Relaxed structures: YZnNiGe2

Films of YZnNiGe2 with (100) faces were cut to different thicknesses. Each has the bulk's composition, and bare surfaces. The in-plane lattice was held at the bulk's, and all atoms relaxed.

YZnNiGe2 (I-4m2), relaxed in r2SCAN+rVV10:
{"group": "I-4m2", "cell": {"a": 4.0, "c": 10.361}, "sites": [["Ge", "4e", 0, 0, 0.3814], ["Ni", "2d", 0, 0.5, 0.75], ["Y", "2a", 0, 0, 0], ["Zn", "2c", 0, 0.5, 0.25]]}

The (100) surface of YZnNiGe2 (I-4m2), 4.0 Å film, relaxed in r2SCAN:
10
Lattice="4.0155 0 0 0 10.3945 0 0 0 14.99" pbc="T T F"
Ge 2.008 1.022 5.798
Zn 0 2.592 5.971
Ge 2.008 8.863 6.736
Y 2.008 5.629 7.049
Ni 2.008 2.684 7.519
Ni 0 7.881 7.471
Y 0 0.432 7.941
Ge 0 3.665 8.254
Zn 2.008 7.789 9.019
Ge 0 6.219 9.192

The (100) surface of YZnNiGe2 (I-4m2), 4.0 Å film, relaxed in PBEsol:
10
Lattice="3.9802 0 0 0 10.3555 0 0 0 14.99" pbc="T T F"
Ge 1.99 1.049 5.836
Zn 0 2.63 6.038
Ge 1.99 8.825 6.653
Y 1.99 5.559 7.055
Ni 0 7.826 7.383
Ni 1.99 2.648 7.607
Y 0 0.381 7.935
Ge 0 3.647 8.337
Zn 1.99 7.808 8.952
Ge 0 6.226 9.154

The (100) surface of YZnNiGe2 (I-4m2), 4.0 Å film, relaxed in r2SCAN+rVV10:
10
Lattice="3.9999 0 0 0 10.361 0 0 0 14.99" pbc="T T F"
Ge 2 1.02 5.813
Zn 0 2.59 5.993
Ge 2 8.838 6.714
Y 2 5.605 7.03
Ni 0 7.85 7.449
Ni 2 2.67 7.541
Y 0 0.425 7.96
Ge 0 3.657 8.276
Zn 2 7.77 8.997
Ge 0 6.2 9.177

The (100) surface of YZnNiGe2 (I-4m2), 6.0 Å film, relaxed in r2SCAN:
15
Lattice="4.0155 0 0 0 10.3945 0 0 0 16.98" pbc="T T F"
Zn 0 2.695 6.009
Ge 2.008 1.314 6.403
Ge 2.008 9.14 6.363
Y 2.008 4.928 6.638
Ni 0 8.152 7.095
Y 0 0.268 8.49
Ni 2.008 2.503 8.49
Ge 0 3.594 8.49
Ge 0 6.19 8.49
Zn 2.008 7.749 8.49
Ni 0 8.152 9.885
Y 2.008 4.928 10.342
Ge 2.008 1.314 10.577
Ge 2.008 9.14 10.617
Zn 0 2.695 10.97

The (100) surface of YZnNiGe2 (I-4m2), 6.0 Å film, relaxed in PBEsol:
15
Lattice="3.9802 0 0 0 10.3555 0 0 0 16.98" pbc="T T F"
Zn 0 2.713 6.08
Ge 1.99 9.049 6.228
Ge 1.99 1.269 6.431
Y 1.99 5.018 6.666
Ni 0 8.013 6.921
Y 0 0.161 8.49
Ni 1.99 2.463 8.49
Ge 0 3.612 8.49
Ge 0 6.241 8.49
Zn 1.99 7.886 8.49
Ni 0 8.013 10.059
Y 1.99 5.018 10.314
Ge 1.99 1.269 10.549
Ge 1.99 9.049 10.752
Zn 0 2.713 10.9

The (100) surface of YZnNiGe2 (I-4m2), 6.0 Å film, relaxed in r2SCAN+rVV10:
15
Lattice="3.9999 0 0 0 10.361 0 0 0 16.98" pbc="T T F"
Zn 0 2.691 6.026
Ge 2 1.303 6.408
Ge 2 9.103 6.354
Y 2 4.936 6.634
Ni 0 8.109 7.087
Y 0 0.258 8.49
Ni 2 2.488 8.49
Ge 0 3.588 8.49
Ge 0 6.169 8.49
Zn 2 7.74 8.49
Ni 0 8.109 9.893
Y 2 4.936 10.345
Ge 2 1.303 10.572
Ge 2 9.103 10.626
Zn 0 2.691 10.954

The (100) surface of YZnNiGe2 (I-4m2), 8.0 Å film, relaxed in r2SCAN:
20
Lattice="4.0155 0 0 0 10.3945 0 0 0 18.9699" pbc="T T F"
Zn 0 2.631 5.999
Ge 2.008 9.308 6.242
Ge 2.008 1.42 6.629
Y 2.008 4.751 6.616
Ni 0 8.179 6.795
Ge 0 6.276 8.259
Zn 2.008 7.815 8.289
Ge 0 3.716 8.449
Y 0 0.134 8.471
Ni 2.008 2.545 8.812
Ni 0 7.743 10.158
Y 2.008 5.331 10.498
Ge 2.008 8.913 10.52
Ge 2.008 1.079 10.711
Zn 0 2.618 10.681
Ni 2.008 2.981 12.175
Ge 0 6.617 12.341
Y 0 9.949 12.354
Ge 0 4.111 12.728
Zn 2.008 7.828 12.971

The (100) surface of YZnNiGe2 (I-4m2), 8.0 Å film, relaxed in PBEsol:
20
Lattice="3.9802 0 0 0 10.3555 0 0 0 18.9699" pbc="T T F"
Zn 0 2.638 5.985
Ge 1.99 9.277 6.274
Y 1.99 4.754 6.637
Ge 1.99 1.432 6.672
Ni 0 8.14 6.832
Ge 0 6.231 8.265
Zn 1.99 7.786 8.317
Ge 0 3.681 8.419
Y 0 0.128 8.499
Ni 1.99 2.533 8.841
Ni 0 7.711 10.129
Y 1.99 5.306 10.471
Ge 1.99 8.859 10.55
Ge 1.99 1.053 10.705
Zn 0 2.608 10.653
Ni 1.99 2.962 12.138
Ge 0 6.61 12.298
Y 0 9.931 12.333
Ge 0 4.1 12.696
Zn 1.99 7.815 12.984

The (100) surface of YZnNiGe2 (I-4m2), 8.0 Å film, relaxed in r2SCAN+rVV10:
20
Lattice="3.9999 0 0 0 10.361 0 0 0 18.9699" pbc="T T F"
Zn 0 2.631 6.012
Ge 2 9.259 6.241
Ge 2 1.407 6.622
Y 2 4.774 6.613
Ni 0 8.124 6.794
Ge 0 6.257 8.284
Zn 2 7.798 8.305
Ge 0 3.709 8.442
Y 0 0.128 8.473
Ni 2 2.536 8.794
Ni 0 7.716 10.176
Y 2 5.309 10.497
Ge 2 8.89 10.528
Ge 2 1.077 10.686
Zn 0 2.617 10.665
Ni 2 2.944 12.176
Ge 0 6.587 12.348
Y 0 9.955 12.357
Ge 0 4.078 12.729
Zn 2 7.812 12.958
